Relaxed structures: ZnO

In ZnO, one O atom in 27 was replaced by P or Se. All runs used one cell of 54 atoms, in which the atoms and the lattice relaxed.

ZnO (Fm-3m), relaxed in r2SCAN+D4:
{"group": "Fm-3m", "cell": {"a": 4.255}, "sites": [["O", "4b", 0, 0, 0.5], ["Zn", "4a", 0, 0, 0]]}

ZnO (Fm-3m), relaxed in HSE12:
{"group": "Fm-3m", "cell": {"a": 4.263}, "sites": [["O", "4b", 0, 0, 0.5], ["Zn", "4a", 0, 0, 0]]}

P substituting for O in ZnO (Fm-3m), 1 in 27, spin-polarized, relaxed in r2SCAN:
{"group": "Fm-3m", "cell": {"a": 12.919}, "sites": [["O", "24e", 0, 0, 0.1654], ["O", "32f", 0.1665, 0.1665, 0.1665], ["O", "48i", 0, 0.1704, 0.3296], ["P", "4b", 0, 0, 0.5], ["Zn", "4a", 0, 0, 0], ["Zn", "24e", 0, 0, 0.3222], ["Zn", "32f", 0.1668, 0.1668, 0.3332], ["Zn", "48h", 0, 0.1677, 0.1677]]}

P substituting for O in ZnO (Fm-3m), 1 in 27, spin-polarized, relaxed in PBEsol:
{"group": "Fm-3m", "cell": {"a": 12.907}, "sites": [["O", "24e", 0, 0, 0.1652], ["O", "32f", 0.1665, 0.1665, 0.1665], ["O", "48i", 0, 0.1703, 0.3297], ["P", "4b", 0, 0, 0.5], ["Zn", "4a", 0, 0, 0], ["Zn", "24e", 0, 0, 0.3221], ["Zn", "32f", 0.1667, 0.1667, 0.3333], ["Zn", "48h", 0, 0.1676, 0.1676]]}

P substituting for O in ZnO (Fm-3m), 1 in 27, spin-polarized, relaxed in r2SCAN+D4:
{"group": "Fm-3m", "cell": {"a": 12.879}, "sites": [["O", "24e", 0, 0, 0.1654], ["O", "32f", 0.1665, 0.1665, 0.1665], ["O", "48i", 0, 0.1703, 0.3297], ["P", "4b", 0, 0, 0.5], ["Zn", "4a", 0, 0, 0], ["Zn", "24e", 0, 0, 0.3222], ["Zn", "32f", 0.1667, 0.1667, 0.3333], ["Zn", "48h", 0, 0.1676, 0.1676]]}

Se substituting for O in ZnO (Fm-3m), 1 in 27, relaxed in r2SCAN:
{"group": "Fm-3m", "cell": {"a": 12.945}, "sites": [["O", "24e", 0, 0, 0.1638], ["O", "32f", 0.1665, 0.1665, 0.1665], ["O", "48i", 0, 0.17, 0.33], ["Se", "4b", 0, 0, 0.5], ["Zn", "4a", 0, 0, 0], ["Zn", "24e", 0, 0, 0.3175], ["Zn", "32f", 0.1667, 0.1667, 0.3333], ["Zn", "48h", 0, 0.168, 0.168]]}

Se substituting for O in ZnO (Fm-3m), 1 in 27, relaxed in PBEsol:
{"group": "Fm-3m", "cell": {"a": 12.932}, "sites": [["O", "24e", 0, 0, 0.1635], ["O", "32f", 0.1665, 0.1665, 0.1665], ["O", "48i", 0, 0.1698, 0.3302], ["Se", "4b", 0, 0, 0.5], ["Zn", "4a", 0, 0, 0], ["Zn", "24e", 0, 0, 0.3174], ["Zn", "32f", 0.1666, 0.1666, 0.3334], ["Zn", "48h", 0, 0.168, 0.168]]}

Se substituting for O in ZnO (Fm-3m), 1 in 27, relaxed in r2SCAN+D4:
{"group": "Fm-3m", "cell": {"a": 12.906}, "sites": [["O", "24e", 0, 0, 0.1637], ["O", "32f", 0.1665, 0.1665, 0.1665], ["O", "48i", 0, 0.1699, 0.3301], ["Se", "4b", 0, 0, 0.5], ["Zn", "4a", 0, 0, 0], ["Zn", "24e", 0, 0, 0.3175], ["Zn", "32f", 0.1667, 0.1667, 0.3333], ["Zn", "48h", 0, 0.168, 0.168]]}

Se substituting for O in ZnO (Fm-3m), 1 in 27, relaxed in HSE12:
{"group": "Fm-3m", "cell": {"a": 12.933}, "sites": [["O", "24e", 0, 0, 0.164], ["O", "32f", 0.1665, 0.1665, 0.1665], ["O", "48i", 0, 0.17, 0.33], ["Se", "4b", 0, 0, 0.5], ["Zn", "4a", 0, 0, 0], ["Zn", "24e", 0, 0, 0.3174], ["Zn", "32f", 0.1667, 0.1667, 0.3333], ["Zn", "48h", 0, 0.1681, 0.1681]]}

Se substituting for O in ZnO (Fm-3m), 1 in 27, relaxed in HSE06:
{"group": "Fm-3m", "cell": {"a": 12.968}, "sites": [["O", "24e", 0, 0, 0.164], ["O", "32f", 0.1665, 0.1665, 0.1665], ["O", "48i", 0, 0.1699, 0.3301], ["Se", "4b", 0, 0, 0.5], ["Zn", "4a", 0, 0, 0], ["Zn", "24e", 0, 0, 0.3174], ["Zn", "32f", 0.1667, 0.1667, 0.3333], ["Zn", "48h", 0, 0.1681, 0.1681]]}
